Relaxed structures: GeSiO4

One point defect at a time was put into GeSiO4: Si vacancy (site 1 of 2); Ge-on-Si antisite (site 1 of 2); Ge vacancy (site 1 of 2). The perfect cell has 36 atoms. Its lattice was held, and the atoms relaxed.

A neutral Ge-on-Si antisite (site 1 of 2) in GeSiO4 (Pmmm), 36-atom cell, relaxed in PBEsol (Quantum ESPRESSO):
{"group": "Pmmm", "cell": {"a": 6.102, "b": 6.117, "c": 8.346}, "sites": [["Ge", "1a", 0, 0, 0], ["Ge", "1d", 0.5, 0, 0.5], ["Ge", "1f", 0.5, 0.5, 0], ["Ge", "2s", 0.5, 0, 0.1687], ["Ge", "2t", 0.5, 0.5, 0.3338], ["O", "2i", 0.3038, 0, 0], ["O", "2k", 0.1842, 0.5, 0], ["O", "2n", 0, 0.1914, 0.5], ["O", "2p", 0.5, 0.3038, 0.5], ["O", "4u", 0, 0.1977, 0.1754], ["O", "4v", 0.5, 0.3045, 0.1672], ["O", "4w", 0.2963, 0, 0.3341], ["O", "4x", 0.1857, 0.5, 0.3352], ["Si", "1g", 0, 0.5, 0.5], ["Si", "2q", 0, 0, 0.3365], ["Si", "2r", 0, 0.5, 0.169]]}

A neutral Ge vacancy (site 1 of 2) in GeSiO4 (Pmmm), 36-atom cell, spin-polarized, relaxed in PBEsol (Quantum ESPRESSO):
{"group": "Pmmm", "cell": {"a": 6.102, "b": 6.117, "c": 8.346}, "sites": [["Ge", "1f", 0.5, 0.5, 0], ["Ge", "2s", 0.5, 0, 0.1782], ["Ge", "2t", 0.5, 0.5, 0.3367], ["O", "2i", 0.2959, 0, 0], ["O", "2k", 0.1847, 0.5, 0], ["O", "2n", 0, 0.1939, 0.5], ["O", "2p", 0.5, 0.3016, 0.5], ["O", "4u", 0, 0.1949, 0.1645], ["O", "4v", 0.5, 0.3048, 0.1677], ["O", "4w", 0.282, 0, 0.3287], ["O", "4x", 0.1836, 0.5, 0.3328], ["Si", "1a", 0, 0, 0], ["Si", "1g", 0, 0.5, 0.5], ["Si", "2q", 0, 0, 0.3349], ["Si", "2r", 0, 0.5, 0.167]]}
